Crystal record: Hf3NbC2N2 (P4mm)

Hf3NbC2N2 was derived from Hf3TiC2N2 (P4mm; itself made from HfN by substitution) by replacing Ti by Nb.

Structure relaxed by r2SCAN in our DFT code. Relaxed separately: PBEsol (our DFT code) and the machine-learned potential MACE-MPA-0.

Computing times, on virtual CPUs of a shared AMD EPYC server
Method | k-points | One run
r2SCAN (our DFT code) | 11×11×4 | 76 s on 1 CPU
PBEsol (our DFT code) | 11×11×4 | 48 s on 1 CPU
SCAN (VASP) | 11×11×4 | not given
MACE-MPA-0 | n/a | under 1 s on 1 CPU
One run is the wall time to compute the 8-atom cell from scratch, at fixed geometry with those k-points, plus any analysis of its bands, orbitals and charges, which differs between methods.

The formation energy's elemental references include diamond-cubic C. The density of states is a broadened average over interpolated bands, and can be 20% or more from the value at the Fermi level itself.

The crystal is tetragonal (P4mm). Its primitive cell in JSON:
{"lattice_angstrom": [[3.219, 0.0, 0.0], [0.0, 3.219, 0.0], [0.0, 0.0, 9.1309]], "species": ["C", "C", "N", "N", "Nb", "Hf", "Hf", "Hf"], "fractional": [[0.0, 0.0, 0.7465], [0.5, 0.5, 0.0063], [0.5, 0.5, 0.497], [0.0, 0.0, 0.2534], [0.0, 0.0, 0.5098], [0.0, 0.0, 0.9935], [0.5, 0.5, 0.7443], [0.5, 0.5, 0.2493]]}

At 0 K, PBEsol finds an imaginary vibration in a supercell of 256 atoms, which may only come from too few k-points, though PBEsol in the program Quantum ESPRESSO finds no imaginary vibration at the zone centre.

Formation energy (eV/atom): r2SCAN gives −1.364, PBEsol gives −1.299, MACE-MPA-0 gives −1.264
Volume per atom (Å³): r2SCAN gives 11.83, PBEsol gives 11.59, MACE-MPA-0 gives 11.89
Bulk modulus (GPa): PBEsol gives 274, MACE-MPA-0 gives 272
Density of states at E_F (states/eV per atom): r2SCAN gives 0.25, PBEsol gives 0.28
Shear modulus (GPa): PBEsol gives 178, MACE-MPA-0 gives 153

It has no band gap in r2SCAN, and the states at the Fermi level are mainly Nb d and Hf d.